Relaxed structures: AgCd5

In AgCd5, every Cd atom was replaced by Mg, Ga or Tl. Each began in the structure of AgCd5, and the atoms and the lattice relaxed within its symmetry.

AgCd5 (I4/mcm), relaxed in PBEsol:
{"group": "I4/mcm", "cell": {"a": 6.852, "c": 10.855}, "sites": [["Ag", "4a", 0, 0, 0.25], ["Cd", "4c", 0, 0, 0], ["Cd", "16l", 0.1514, 0.3486, 0.3628]]}

AgCd5 (I4/mcm), relaxed in HSE12s:
{"group": "I4/mcm", "cell": {"a": 7.001, "c": 11.099}, "sites": [["Ag", "4a", 0, 0, 0.25], ["Cd", "4c", 0, 0, 0], ["Cd", "16l", 0.1527, 0.3473, 0.3629]]}

AgMg5 (I4/mcm), unstable to distortion according to a learned potential, relaxed in PBEsol:
{"group": "I4/mcm", "cell": {"a": 6.85, "c": 11.368}, "sites": [["Ag", "4a", 0, 0, 0.25], ["Mg", "4c", 0, 0, 0], ["Mg", "16l", 0.16, 0.34, 0.3586]]}

AgGa5 (I4/mcm), relaxed in r2SCAN:
{"group": "I4/mcm", "cell": {"a": 6.488, "c": 10.432}, "sites": [["Ag", "4a", 0, 0, 0.25], ["Ga", "4c", 0, 0, 0], ["Ga", "16l", 0.1427, 0.3573, 0.3671]]}

AgGa5 (I4/mcm), relaxed in HSE06:
{"group": "I4/mcm", "cell": {"a": 6.529, "c": 10.538}, "sites": [["Ag", "4a", 0, 0, 0.25], ["Ga", "4c", 0, 0, 0], ["Ga", "16l", 0.1435, 0.3565, 0.3666]]}

AgTl5 (I4/mcm), relaxed in r2SCAN:
{"group": "I4/mcm", "cell": {"a": 7.503, "c": 12.271}, "sites": [["Ag", "4a", 0, 0, 0.25], ["Tl", "4c", 0, 0, 0], ["Tl", "16l", 0.1529, 0.3471, 0.36]]}

AgTl5 (I4/mcm), relaxed in HSE12s:
{"group": "I4/mcm", "cell": {"a": 7.536, "c": 12.331}, "sites": [["Ag", "4a", 0, 0, 0.25], ["Tl", "4c", 0, 0, 0], ["Tl", "16l", 0.153, 0.347, 0.3604]]}

AgTl5 (I4/mcm), relaxed in HSE06:
{"group": "I4/mcm", "cell": {"a": 7.539, "c": 12.317}, "sites": [["Ag", "4a", 0, 0, 0.25], ["Tl", "4c", 0, 0, 0], ["Tl", "16l", 0.1531, 0.3469, 0.3602]]}

AgMg5 (I4/mcm), held on the lattice of AgCd5, relaxed in PBEsol:
{"group": "I4/mcm", "cell": {"a": 6.852, "c": 10.856}, "sites": [["Ag", "4a", 0, 0, 0.25], ["Mg", "4c", 0, 0, 0], ["Mg", "16l", 0.1568, 0.3432, 0.3589]]}

AgMg5 (I4/mcm), held on the lattice of AgCd5, relaxed in r2SCAN:
{"group": "I4/mcm", "cell": {"a": 6.949, "c": 10.93}, "sites": [["Ag", "4a", 0, 0, 0.25], ["Mg", "4c", 0, 0, 0], ["Mg", "16l", 0.1572, 0.3428, 0.3585]]}

AgMg5 (I4/mcm), held on the lattice of AgCd5, relaxed in HSE06:
{"group": "I4/mcm", "cell": {"a": 6.991, "c": 11.063}, "sites": [["Ag", "4a", 0, 0, 0.25], ["Mg", "4c", 0, 0, 0], ["Mg", "16l", 0.1571, 0.3429, 0.3588]]}
